Orthorhombic TiCu2Ag2Al from first principles

This crystal was built from TiCu4Al (Cmmm) by replacing 50% of the Cu by Ag in an ordered pattern.

The geometry is from r2SCAN (VASP, 500 eV cutoff) under symmetry constraints. Single-point runs followed with the hybrid HSE06 (VASP). Values from PBEsol (GPAW) and the machine-learned potential PET-MAD-S 1.6 follow a separate relaxation.

Computing times, on virtual CPUs of a shared Intel Xeon server
Method | k-points | One run
r2SCAN (VASP) | 10×10×9 | not given
r2SCAN (GPAW) | 10×10×9 | 3 min on 8 CPUs
PBEsol (GPAW) | 10×10×9 | 2 min on 4 CPUs
OFR2 (VASP) | 10×10×9 | not given
LAK (VASP) | 10×10×9 | not given
HSE06 (VASP) | 8×8×8 | not given
PET-MAD-S 1.6 | n/a | under 1 s on 1 CPU
One run is the wall time to compute the 6-atom cell from scratch, at fixed geometry with those k-points, plus any analysis of its bands, orbitals and charges, which differs between methods. HSE06 (VASP) takes its exact exchange from every second k-point along each axis.

HSE06 tends to make a metal's bands too wide and its moments too large, so a GGA is often nearer to measurement. The density of states is a broadened average over interpolated bands, and can be 20% or more from the value at the Fermi level itself.

The crystal is orthorhombic, Amm2 (No. 38), with a = 4.464 Å, b = 4.476 Å, c = 8.778 Å. Its sites are Al 2b (1/2, 0, 0.489); Ti 2a (0, 0, 0.990); Cu 2a (0, 0, 0.340), 2b (1/2, 0, 0.839); Ag 2a (0, 0, 0.669), 2b (1/2, 0, 0.174).

Property | Method and value
Formation energy (eV/atom) | r2SCAN gives −0.082, PBEsol gives −0.123, PET-MAD-S 1.6 gives −0.063
Volume per atom (Å³) | r2SCAN gives 14.62, PBEsol gives 14.38, PET-MAD-S 1.6 gives 14.63
Bulk modulus (GPa) | PET-MAD-S 1.6 gives 123
Density of states within 0.4 eV of E_F (states/eV per atom) | r2SCAN gives 0.36, HSE06 gives 0.26, PBEsol gives 0.38

It has no band gap in r2SCAN. It has none in HSE06 either. RPA@r2SCAN in the program VASP has no result, as it didn't converge within the allowed steps. The force field EAM has no result, as it relaxes the crystal to another structure.

At 0 K, PET-MAD-S 1.6 finds no imaginary vibration in a supercell of 48 atoms. Its r2SCAN energy of mixing from TiCu4Al and TiAg4Al in the Cmmm structure is +38 meV/atom.